Relaxed structures: In3Ga2Al2As7

One point defect at a time was put into In3Ga2Al2As7: Al vacancy; Al-on-Ga antisite; As vacancy (next to 2 Al and 2 In). The perfect cell has 28 atoms. Its lattice was held, and the atoms relaxed.

In3Ga2Al2As7 (I-4m2), relaxed in PBEsol (our DFT code):
{"group": "I-4m2", "cell": {"a": 4.132, "c": 40.941}, "sites": [["Al", "4f", 0, 0.5, 0.178], ["As", "2b", 0, 0, 0.5], ["As", "4e", 0, 0, 0.0776], ["As", "4e", 0, 0, 0.211], ["As", "4e", 0, 0, 0.3554], ["Ga", "4f", 0, 0.5, 0.6109], ["In", "2d", 0, 0.5, 0.75], ["In", "4f", 0, 0.5, 0.0387]]}

A neutral Al vacancy in In3Ga2Al2As7 (I-4m2), 28-atom cell, relaxed in PBEsol (our DFT code):
27
Lattice="-4.1321 4.1321 0 4.1321 4.1321 0 -2.066 -2.066 -20.4704" pbc="T T T"
In -4.132 2.066 -18.925
In 0 2.066 -18.92
As -4.129 4.13 -17.291
As -0.003 4.135 -17.291
Ga -2.066 0 -15.889
Ga -2.066 4.132 -15.885
As -2.06 2.065 -14.478
As 2.06 2.067 -14.478
Al -4.132 2.066 -13.075
Al 0 2.066 -13.044
As -4.132 4.111 -11.674
As 0 4.153 -11.674
In -2.066 4.132 -10.003
In 2.066 4.132 -10.003
As -1.85 2.066 -8.336
As 1.85 2.066 -8.336
Al 0 6.198 -7.39
As 0 0.101 -6.16
As 0 4.031 -6.16
Ga -2.066 4.132 -4.768
Ga 2.066 4.132 -4.768
As -2.104 2.066 -3.35
As -2.028 6.198 -3.35
In 0 2.066 -1.746
In 0 6.198 -1.669
As -0.001 0.021 -0.083
As 0.002 4.111 -0.083

A neutral Al-on-Ga antisite in In3Ga2Al2As7 (I-4m2), 28-atom cell, relaxed in PBEsol (our DFT code):
28
Lattice="-4.1321 4.1321 0 4.1321 4.1321 0 -2.066 -2.066 -20.4704" pbc="T T T"
In -4.132 2.066 -18.89
In 0 2.066 -18.886
As -4.132 4.131 -17.293
As 0 4.133 -17.293
Ga -2.066 0 -15.932
Ga -2.066 4.132 -15.931
As -2.066 2.066 -14.552
As 2.066 2.066 -14.552
Al -4.132 2.066 -13.183
Al 0 2.066 -13.182
As -4.131 4.132 -11.832
As -0.001 4.132 -11.832
In -2.066 0 -10.237
In -2.066 4.132 -10.233
As -2.066 2.063 -8.639
As 2.066 2.069 -8.639
Al 0 2.066 -7.287
Al 0 6.198 -7.287
As 0 0 -5.916
As 0 4.132 -5.916
Ga -2.066 4.132 -4.539
Al 2.066 4.132 -4.537
As -2.066 2.067 -3.18
As -2.066 6.197 -3.18
In 0 2.066 -1.583
In 0 6.198 -1.583
As 0.002 4.132 0
As 4.13 4.132 0

A neutral Al-on-Ga antisite in In3Ga2Al2As7 (I-4m2), 28-atom cell, relaxed in r2SCAN (VASP):
28
Lattice="-4.1375 4.1375 0 4.1375 4.1375 0 -2.0688 -2.0688 -20.5501" pbc="T T T"
In -4.138 2.069 -18.961
In 0 2.069 -18.958
As 0 -0.001 -17.356
As 0 4.138 -17.356
Ga -2.069 0 -15.989
Ga -2.069 4.138 -15.989
As -2.069 2.069 -14.602
As 2.069 2.069 -14.602
Al -4.138 2.069 -13.233
Al 0 2.069 -13.233
As -4.137 4.137 -11.882
As -0.001 4.138 -11.882
In -2.069 0 -10.276
In -2.069 4.138 -10.273
As -2.069 2.067 -8.668
As 2.069 2.071 -8.668
Al 0 2.069 -7.316
Al 0 6.206 -7.316
As -0.004 0 -5.943
As 0.004 4.138 -5.943
Ga -2.069 4.138 -4.561
Al 2.069 4.138 -4.558
As -2.069 2.066 -3.199
As 2.069 2.071 -3.199
In 0 2.069 -1.592
In 0 6.206 -1.592
As 0.001 4.137 -0.001
As 4.136 4.138 -0.001

A neutral As vacancy (next to 2 Al and 2 In) in In3Ga2Al2As7 (I-4m2), 28-atom cell, relaxed in PBEsol (our DFT code):
27
Lattice="-4.1321 4.1321 0 4.1321 4.1321 0 -2.066 -2.066 -20.4704" pbc="T T T"
In -4.158 2.064 -18.881
In -0.043 2.063 -18.873
As -0.113 -0.007 -17.254
As -0.117 4.134 -17.255
Ga -2.201 -0.026 -15.851
Ga -2.201 4.153 -15.848
As -2.228 2.063 -14.485
As 1.88 2.065 -14.401
Al -4.27 2.063 -13.059
Al -0.249 2.064 -12.996
As -0.285 -0.043 -11.645
As -0.29 4.171 -11.645
In 1.752 3.824 -9.978
In -2.381 4.442 -9.972
As -1.884 2.065 -8.804
Al 0.427 2.062 -7.899
Al -3.451 2.064 -7.009
As 0.168 3.986 -6.137
As -3.965 4.273 -6.134
Ga -1.912 4.125 -4.684
Ga 2.218 4.133 -4.684
As -1.982 2.064 -3.289
As -1.93 6.195 -3.295
In 0.092 2.059 -1.673
In 0.092 6.201 -1.62
As -0.016 0.013 -0.032
As -0.013 4.115 -0.046

A neutral As vacancy (next to 2 Al and 2 In) in In3Ga2Al2As7 (I-4m2), 28-atom cell, relaxed in r2SCAN (VASP):
27
Lattice="-4.1375 4.1375 0 4.1375 4.1375 0 -2.0688 -2.0688 -20.5501" pbc="T T T"
In -4.163 2.066 -18.948
In -0.039 2.066 -18.942
As -0.114 -0.006 -17.319
As -0.116 4.138 -17.319
Ga -2.206 -0.023 -15.91
Ga -2.208 4.154 -15.909
As -2.236 2.066 -14.538
As 1.88 2.066 -14.466
Al -4.285 2.067 -13.118
Al -0.249 2.067 -13.062
As -0.283 -0.041 -11.714
As -0.283 4.175 -11.714
In 1.757 3.84 -10.034
In -2.381 4.433 -10.033
As -1.904 2.067 -8.825
Al 0.401 2.067 -7.912
Al -3.472 2.067 -7.047
As 0.177 4.009 -6.149
As -3.961 4.262 -6.149
Ga -1.907 4.135 -4.692
Ga 2.23 4.137 -4.691
As -1.974 2.067 -3.297
As -1.933 6.204 -3.302
In 0.096 2.062 -1.665
In 0.097 6.207 -1.627
As -0.013 0.007 -0.029
As -0.009 4.125 -0.04
